CaNi3Ge7 (R-3c)

The starting structure is that of EuRh3Ge7 (R-3c), with Rh replaced by Ni, and Eu replaced by Ca.

VASP relaxed the atoms and the lattice in PBE, with PBE PAW potentials (Ca_pv, Ni_pv, Ge_d), a 520 eV cutoff, Gaussian smearing of 0.1 eV and 4×4×4 k-points along the computed cell's own vectors. The spins are collinear and spin–orbit coupling is left out, so no moment has an orbital part. An atom's moment is the part within a sphere round it, so the atoms' moments needn't add up to the cell's.

Computing times, on virtual CPUs of a shared Intel Xeon server
Method | k-points | Work | Runs | Total CPU time
PBE (VASP) | 4×4×4 | 1 cell of 22 atoms, relaxed | 4 | 4.8 h
A total includes any relaxation, mostly from another method's geometry, and further runs for band edges, spin states, other properties or references, whose cells and meshes can differ.

The PBE formation energy is against the pure elements, each relaxed by the same method, and has no fitted corrections. In a test on known compounds, such values lay typically 0.05 eV per atom from measured enthalpies, and over 0.18 in one case of ten. It doesn't show whether the crystal is stable against other compounds.

Net spin moment of the 22-atom cell: PBE gives 0.00 μB
Formation energy: PBE gives −0.240 eV/atom
Volume: PBE gives 16.32 Å³ per atom

In PBE the state given has no atom with a moment of 0.1 μB or more, and no gap or one of under 0.1 eV. Its spins started with sizes of 1.5 μB on Ni. The crystal was first relaxed from a start with parallel spins, and two other patterns of signs were then tried at that geometry. Both ended with much the same moments as the first. An order that wasn't tried may lie lower. The relaxation kept the symmetry of the atoms and their starting spins. Any distortions of under 0.02 Å were then averaged out.

The crystal is trigonal (R-3c). Its 22-atom cell in POSCAR format:
CaNi3Ge7
1.0
3.935 2.2719 6.6948
-3.935 2.2719 6.6948
0 -4.5437 6.6948
Ca Ni Ge
2 6 14
Direct
0 0 0
0.5 0.5 0.5
0.25 0.9362 0.5638
0.9362 0.5638 0.25
0.5638 0.25 0.9362
0.0638 0.4362 0.75
0.4362 0.75 0.0638
0.75 0.0638 0.4362
0.9205 0.3355 0.1503
0.3355 0.1503 0.9205
0.1503 0.9205 0.3355
0.6503 0.8355 0.4205
0.8355 0.4205 0.6503
0.4205 0.6503 0.8355
0.0795 0.6645 0.8497
0.6645 0.8497 0.0795
0.8497 0.0795 0.6645
0.3497 0.1645 0.5795
0.1645 0.5795 0.3497
0.5795 0.3497 0.1645
0.25 0.25 0.25
0.75 0.75 0.75

Spin moments in μB, in the same order of atoms:
PBE: 0.00 0.00 0.00 0.00 0.00 0.00 0.00 0.00 0.00 0.00 0.00 0.00 0.00 0.00 0.00 0.00 0.00 0.00 0.00 0.00 0.00 0.00